Relaxed structures: VIr

In VIr, one V atom in 16 was replaced by Mg, Pt or Au. All runs used one cell of 32 atoms, in which the atoms and the lattice relaxed.

Mg substituting for V in VIr (P4/mmm), 1 in 16, relaxed in r2SCAN:
{"group": "I4/mmm", "cell": {"a": 7.793, "c": 14.459}, "sites": [["Ir", "16n", 0, 0.2481, 0.3738], ["Ir", "16n", 0, 0.254, 0.126], ["Mg", "2a", 0, 0, 0], ["V", "2b", 0, 0, 0.5], ["V", "4c", 0, 0.5, 0], ["V", "4d", 0, 0.5, 0.25], ["V", "4e", 0, 0, 0.2465], ["V", "8f", 0.25, 0.25, 0.25], ["V", "8h", 0.2415, 0.2415, 0.5]]}

Mg substituting for V in VIr (P4/mmm), 1 in 16, relaxed in PBEsol:
{"group": "I4/mmm", "cell": {"a": 7.733, "c": 14.48}, "sites": [["Ir", "16n", 0, 0.2482, 0.3743], ["Ir", "16n", 0, 0.2541, 0.1267], ["Mg", "2a", 0, 0, 0], ["V", "2b", 0, 0, 0.5], ["V", "4c", 0, 0.5, 0], ["V", "4d", 0, 0.5, 0.25], ["V", "4e", 0, 0, 0.247], ["V", "8f", 0.25, 0.25, 0.25], ["V", "8h", 0.2419, 0.2419, 0.5]]}

Mg substituting for V in VIr (P4/mmm), 1 in 16, relaxed in r2SCAN+D3(BJ)-ATM:
{"group": "I4/mmm", "cell": {"a": 7.778, "c": 14.429}, "sites": [["Ir", "16n", 0, 0.2481, 0.3738], ["Ir", "16n", 0, 0.254, 0.1259], ["Mg", "2a", 0, 0, 0], ["V", "2b", 0, 0, 0.5], ["V", "4c", 0, 0.5, 0], ["V", "4d", 0, 0.5, 0.25], ["V", "4e", 0, 0, 0.2465], ["V", "8f", 0.25, 0.25, 0.25], ["V", "8h", 0.2418, 0.2418, 0.5]]}

Pt substituting for V in VIr (P4/mmm), 1 in 16, spin-polarized, relaxed in r2SCAN:
{"group": "I4/mmm", "cell": {"a": 7.739, "c": 14.662}, "sites": [["Ir", "16n", 0, 0.2496, 0.3777], ["Ir", "16n", 0, 0.2503, 0.1282], ["Pt", "2a", 0, 0, 0], ["V", "2b", 0, 0, 0.5], ["V", "4c", 0, 0.5, 0], ["V", "4d", 0, 0.5, 0.25], ["V", "4e", 0, 0, 0.2556], ["V", "8f", 0.25, 0.25, 0.25], ["V", "8h", 0.2451, 0.2451, 0]]}

Pt substituting for V in VIr (P4/mmm), 1 in 16, spin-polarized, relaxed in PBEsol:
{"group": "I4/mmm", "cell": {"a": 7.679, "c": 14.665}, "sites": [["Ir", "16n", 0, 0.2496, 0.3773], ["Ir", "16n", 0, 0.2504, 0.1281], ["Pt", "2a", 0, 0, 0], ["V", "2b", 0, 0, 0.5], ["V", "4c", 0, 0.5, 0], ["V", "4d", 0, 0.5, 0.25], ["V", "4e", 0, 0, 0.2552], ["V", "8f", 0.25, 0.25, 0.25], ["V", "8h", 0.2462, 0.2462, 0]]}

Pt substituting for V in VIr (P4/mmm), 1 in 16, spin-polarized, relaxed in r2SCAN+D3(BJ)-ATM:
{"group": "I4/mmm", "cell": {"a": 7.724, "c": 14.635}, "sites": [["Ir", "16n", 0, 0.2496, 0.3777], ["Ir", "16n", 0, 0.2503, 0.1282], ["Pt", "2a", 0, 0, 0], ["V", "2b", 0, 0, 0.5], ["V", "4c", 0, 0.5, 0], ["V", "4d", 0, 0.5, 0.25], ["V", "4e", 0, 0, 0.2555], ["V", "8f", 0.25, 0.25, 0.25], ["V", "8h", 0.2451, 0.2451, 0]]}

Au substituting for V in VIr (P4/mmm), 1 in 16, relaxed in r2SCAN:
{"group": "I4/mmm", "cell": {"a": 7.753, "c": 14.65}, "sites": [["Au", "2a", 0, 0, 0], ["Ir", "16n", 0, 0.2489, 0.3768], ["Ir", "16n", 0, 0.2526, 0.1298], ["V", "2b", 0, 0, 0.5], ["V", "4c", 0, 0.5, 0], ["V", "4d", 0, 0.5, 0.25], ["V", "4e", 0, 0, 0.2537], ["V", "8f", 0.25, 0.25, 0.25], ["V", "8h", 0.249, 0.249, 0.5]]}

Au substituting for V in VIr (P4/mmm), 1 in 16, relaxed in PBEsol:
{"group": "I4/mmm", "cell": {"a": 7.692, "c": 14.667}, "sites": [["Au", "2a", 0, 0, 0], ["Ir", "16n", 0, 0.2491, 0.3764], ["Ir", "16n", 0, 0.2526, 0.1294], ["V", "2b", 0, 0, 0.5], ["V", "4c", 0, 0.5, 0], ["V", "4d", 0, 0.5, 0.25], ["V", "4e", 0, 0, 0.2534], ["V", "8f", 0.25, 0.25, 0.25], ["V", "8h", 0.2479, 0.2479, 0.5]]}

Au substituting for V in VIr (P4/mmm), 1 in 16, relaxed in r2SCAN+D3(BJ)-ATM:
{"group": "I4/mmm", "cell": {"a": 7.738, "c": 14.623}, "sites": [["Au", "2a", 0, 0, 0], ["Ir", "16n", 0, 0.249, 0.3767], ["Ir", "16n", 0, 0.2526, 0.1297], ["V", "2b", 0, 0, 0.5], ["V", "4c", 0, 0.5, 0], ["V", "4d", 0, 0.5, 0.25], ["V", "4e", 0, 0, 0.2536], ["V", "8f", 0.25, 0.25, 0.25], ["V", "8h", 0.2491, 0.2491, 0.5]]}

Au substituting for V in VIr (P4/mmm), 1 in 16, relaxed in HSE06:
{"group": "I4/mmm", "cell": {"a": 7.719, "c": 14.566}, "sites": [["Au", "2a", 0, 0, 0], ["Ir", "16n", 0, 0.2489, 0.3766], ["Ir", "16n", 0, 0.2524, 0.1288], ["V", "2b", 0, 0, 0.5], ["V", "4c", 0, 0.5, 0], ["V", "4d", 0, 0.5, 0.25], ["V", "4e", 0, 0, 0.2539], ["V", "8f", 0.25, 0.25, 0.25], ["V", "8h", 0.2486, 0.2486, 0.5]]}

Au substituting for V in VIr (P4/mmm), 1 in 16, relaxed in HISS:
{"group": "I4/mmm", "cell": {"a": 7.706, "c": 14.489}, "sites": [["Au", "2a", 0, 0, 0], ["Ir", "16n", 0, 0.2489, 0.375], ["Ir", "16n", 0, 0.2525, 0.1278], ["V", "2b", 0, 0, 0.5], ["V", "4c", 0, 0.5, 0], ["V", "4d", 0, 0.5, 0.25], ["V", "4e", 0, 0, 0.2533], ["V", "8f", 0.25, 0.25, 0.25], ["V", "8h", 0.2474, 0.2474, 0.5]]}
